Relaxed structures: CdZn

Films of CdZn with (11-20) faces were cut to different thicknesses. Each has the bulk's composition, and bare surfaces. The in-plane lattice was held at the bulk's, and all atoms relaxed.

CdZn (P-6m2), relaxed in PBE (Quantum ESPRESSO):
{"group": "P-6m2", "cell": {"a": 3.002, "c": 4.87}, "sites": [["Cd", "1e", "2/3", "1/3", 0], ["Zn", "1b", 0, 0, 0.5]]}

The (11-20) surface of CdZn (P-6m2), 5.8 Å film, relaxed in PBE (Quantum ESPRESSO):
8
Lattice="4.8648 0 0 0 5.1958 0 0 0 17.3702" pbc="T T F"
Cd 0 2.381 6.466
Zn 2.432 1.089 7.176
Zn 2.432 3.674 7.177
Cd 0 4.979 7.689
Cd 0 2.381 9.681
Zn 2.432 1.076 10.193
Zn 2.432 3.687 10.194
Cd 0 4.979 10.905

The (11-20) surface of CdZn (P-6m2), 7.3 Å film, relaxed in PBE (Quantum ESPRESSO):
10
Lattice="4.8648 0 0 0 5.1958 0 0 0 18.827" pbc="T T F"
Cd 0 2.435 6.151
Zn 2.432 1.182 6.752
Cd 0 5.025 7.613
Zn 2.432 3.589 7.9
Zn 2.432 0.79 9.413
Cd 0 2.458 9.413
Zn 2.432 3.589 10.927
Cd 0 5.025 11.214
Zn 2.432 1.182 12.075
Cd 0 2.435 12.676

The (11-20) surface of CdZn (P-6m2), 8.7 Å film, relaxed in PBE (Quantum ESPRESSO):
12
Lattice="4.8648 0 0 0 5.1958 0 0 0 20.2837" pbc="T T F"
Cd 0 2.473 6.175
Zn 2.432 1.245 7.047
Cd 0 5.048 7.384
Zn 2.432 3.753 7.785
Cd 0 2.352 9.389
Zn 2.432 0.716 9.707
Zn 2.432 3.314 10.576
Cd 0 4.95 10.895
Zn 2.432 1.156 12.499
Cd 0 2.45 12.9
Zn 2.432 3.843 13.237
Cd 0 5.071 14.109

The (11-20) surface of CdZn (P-6m2), 10.2 Å film, relaxed in PBE (Quantum ESPRESSO):
14
Lattice="4.8648 0 0 0 5.1958 0 0 0 21.7405" pbc="T T F"
Cd 0 2.443 6.076
Zn 2.432 1.248 6.87
Cd 0 5.031 7.44
Zn 2.432 3.685 7.977
Cd 0 2.449 9.29
Zn 2.432 0.823 9.508
Zn 2.432 3.433 10.87
Cd 0 5.042 10.87
Zn 2.432 0.823 12.233
Cd 0 2.449 12.45
Zn 2.432 3.685 13.763
Cd 0 5.031 14.301
Zn 2.432 1.248 14.871
Cd 0 2.443 15.665
